Relaxed structures: Yb5Cu2Cd

One point defect at a time was put into Yb5Cu2Cd: Cd vacancy; Yb vacancy (14-fold site); Cd-on-Yb antisite (14-fold site). The perfect cell has 32 atoms. Its lattice was held, and the atoms relaxed.

Yb5Cu2Cd (I4/mcm), relaxed in r2SCAN:
{"group": "I4/mcm", "cell": {"a": 7.687, "c": 13.983}, "sites": [["Cd", "4a", 0, 0, 0.25], ["Cu", "8h", 0.1179, 0.3821, 0], ["Yb", "4c", 0, 0, 0], ["Yb", "16l", 0.1667, 0.3333, 0.3611]]}

Yb5Cu2Cd (I4/mcm), relaxed in PBEsol:
{"group": "I4/mcm", "cell": {"a": 7.594, "c": 13.757}, "sites": [["Cd", "4a", 0, 0, 0.25], ["Cu", "8h", 0.1192, 0.3808, 0], ["Yb", "4c", 0, 0, 0], ["Yb", "16l", 0.1667, 0.3333, 0.3611]]}

A neutral Cd vacancy in Yb5Cu2Cd (I4/mcm), 32-atom cell, relaxed in r2SCAN:
{"group": "C222", "cell": {"a": 10.872, "b": 13.983, "c": 10.872}, "sites": [["Cd", "2a", 0, 0, 0], ["Cd", "2c", 0, 0.5, 0.5], ["Cd", "2d", 0, 0, 0.5], ["Cu", "4k", 0.25, 0.25, 0.6319], ["Cu", "4k", 0.25, 0.25, 0.8699], ["Cu", "8l", 0.1311, 0.2488, 0.2479], ["Yb", "4g", 0, 0.2396, 0], ["Yb", "4h", 0, 0.2498, 0.5], ["Yb", "8l", 0.0817, 0.3875, 0.7523], ["Yb", "8l", 0.0859, 0.1097, 0.7489], ["Yb", "8l", 0.2449, 0.3889, 0.0828], ["Yb", "8l", 0.2492, 0.389, 0.4156]]}

A neutral Cd vacancy in Yb5Cu2Cd (I4/mcm), 32-atom cell, relaxed in PBEsol:
{"group": "C222", "cell": {"a": 10.74, "b": 13.757, "c": 10.74}, "sites": [["Cd", "2a", 0, 0, 0], ["Cd", "2c", 0, 0.5, 0.5], ["Cd", "2d", 0, 0, 0.5], ["Cu", "4k", 0.25, 0.25, 0.6307], ["Cu", "4k", 0.25, 0.25, 0.8708], ["Cu", "8l", 0.1301, 0.2486, 0.2479], ["Yb", "4g", 0, 0.2398, 0], ["Yb", "4h", 0, 0.25, 0.5], ["Yb", "8l", 0.0817, 0.3877, 0.7527], ["Yb", "8l", 0.0861, 0.1095, 0.7489], ["Yb", "8l", 0.2445, 0.3892, 0.0828], ["Yb", "8l", 0.2492, 0.3892, 0.4154]]}

A neutral Yb vacancy (14-fold site) in Yb5Cu2Cd (I4/mcm), 32-atom cell, relaxed in r2SCAN:
{"group": "C2/m", "cell": {"a": 10.872, "b": 13.983, "c": 10.872, "beta": 90.0}, "sites": [["Cd", "4g", 0, 0.2635, 0], ["Cd", "4h", 0, 0.244, 0.5], ["Cu", "4i", 0.1318, 0.5, 0.7512], ["Cu", "4i", 0.137, 0, 0.2614], ["Cu", "4i", 0.2371, 0.5, 0.1387], ["Cu", "4i", 0.2497, 0, 0.6303], ["Yb", "2b", 0, 0.5, 0], ["Yb", "2c", 0, 0, 0.5], ["Yb", "2d", 0, 0.5, 0.5], ["Yb", "8j", 0.0787, 0.1327, 0.7622], ["Yb", "8j", 0.0818, 0.3597, 0.2537], ["Yb", "8j", 0.2366, 0.1328, 0.0762], ["Yb", "8j", 0.247, 0.3598, 0.5845]]}

A neutral Yb vacancy (14-fold site) in Yb5Cu2Cd (I4/mcm), 32-atom cell, relaxed in PBEsol:
{"group": "C2/m", "cell": {"a": 10.74, "b": 13.757, "c": 10.74, "beta": 90.0}, "sites": [["Cd", "4g", 0, 0.2636, 0], ["Cd", "4h", 0, 0.2438, 0.5], ["Cu", "4i", 0.1306, 0.5, 0.7516], ["Cu", "4i", 0.1353, 0, 0.2605], ["Cu", "4i", 0.2381, 0.5, 0.1369], ["Cu", "4i", 0.2492, 0, 0.6292], ["Yb", "2b", 0, 0.5, 0], ["Yb", "2c", 0, 0, 0.5], ["Yb", "2d", 0, 0.5, 0.5], ["Yb", "8j", 0.079, 0.1332, 0.7621], ["Yb", "8j", 0.0825, 0.3596, 0.2539], ["Yb", "8j", 0.2366, 0.1331, 0.0766], ["Yb", "8j", 0.2468, 0.3597, 0.5849]]}

A neutral Cd-on-Yb antisite (14-fold site) in Yb5Cu2Cd (I4/mcm), 32-atom cell, relaxed in r2SCAN:
{"group": "C2/m", "cell": {"a": 10.872, "b": 13.983, "c": 10.872, "beta": 90.0}, "sites": [["Cd", "2a", 0, 0, 0], ["Cd", "4g", 0, 0.2624, 0], ["Cd", "4h", 0, 0.2459, 0.5], ["Cu", "4i", 0.1311, 0, 0.2514], ["Cu", "4i", 0.1336, 0.5, 0.7513], ["Cu", "4i", 0.2483, 0.5, 0.1331], ["Cu", "4i", 0.2486, 0, 0.6317], ["Yb", "2b", 0, 0.5, 0], ["Yb", "2c", 0, 0, 0.5], ["Yb", "2d", 0, 0.5, 0.5], ["Yb", "8j", 0.0794, 0.1355, 0.7598], ["Yb", "8j", 0.0828, 0.3622, 0.2531], ["Yb", "8j", 0.2384, 0.1347, 0.0778], ["Yb", "8j", 0.2485, 0.3612, 0.5847]]}

A neutral Cd-on-Yb antisite (14-fold site) in Yb5Cu2Cd (I4/mcm), 32-atom cell, relaxed in PBEsol:
{"group": "C2/m", "cell": {"a": 10.74, "b": 13.757, "c": 10.74, "beta": 90.0}, "sites": [["Cd", "2a", 0, 0, 0], ["Cd", "4g", 0, 0.2611, 0], ["Cd", "4h", 0, 0.2463, 0.5], ["Cu", "4i", 0.1299, 0, 0.2506], ["Cu", "4i", 0.1323, 0.5, 0.7515], ["Cu", "4i", 0.2481, 0, 0.6307], ["Cu", "4i", 0.2496, 0.5, 0.1315], ["Yb", "2b", 0, 0.5, 0], ["Yb", "2c", 0, 0, 0.5], ["Yb", "2d", 0, 0.5, 0.5], ["Yb", "8j", 0.0795, 0.1364, 0.7588], ["Yb", "8j", 0.0836, 0.3621, 0.2527], ["Yb", "8j", 0.2396, 0.1354, 0.0785], ["Yb", "8j", 0.2487, 0.3611, 0.5848]]}
